Relaxed structures: BaS

In BaS, every Ba atom was replaced by Mg or Sr. Each began in the structure of BaS, and the atoms and the lattice relaxed within its symmetry.

BaS (Fm-3m), relaxed in rev-vdW-DF2 (VASP):
{"group": "Fm-3m", "cell": {"a": 6.375}, "sites": [["Ba", "4a", 0, 0, 0], ["S", "4b", 0, 0, 0.5]]}

SrS (Fm-3m), relaxed in rev-vdW-DF2 (VASP):
{"group": "Fm-3m", "cell": {"a": 6.013}, "sites": [["S", "4b", 0, 0, 0.5], ["Sr", "4a", 0, 0, 0]]}

SrS (Fm-3m), relaxed in revTPSS (VASP):
{"group": "Fm-3m", "cell": {"a": 6.047}, "sites": [["S", "4b", 0, 0, 0.5], ["Sr", "4a", 0, 0, 0]]}

SrS (Fm-3m), held on the lattice of BaS, relaxed in rev-vdW-DF2 (VASP):
{"group": "Fm-3m", "cell": {"a": 6.375}, "sites": [["S", "4b", 0, 0, 0.5], ["Sr", "4a", 0, 0, 0]]}

SrS (Fm-3m), held on the lattice of BaS, relaxed in revTPSS (VASP):
{"group": "Fm-3m", "cell": {"a": 6.415}, "sites": [["S", "4b", 0, 0, 0.5], ["Sr", "4a", 0, 0, 0]]}

SrS (Fm-3m), held on the lattice of BaS, relaxed in optB88-vdW (CP2K):
{"group": "Fm-3m", "cell": {"a": 6.416}, "sites": [["S", "4b", 0, 0, 0.5], ["Sr", "4a", 0, 0, 0]]}
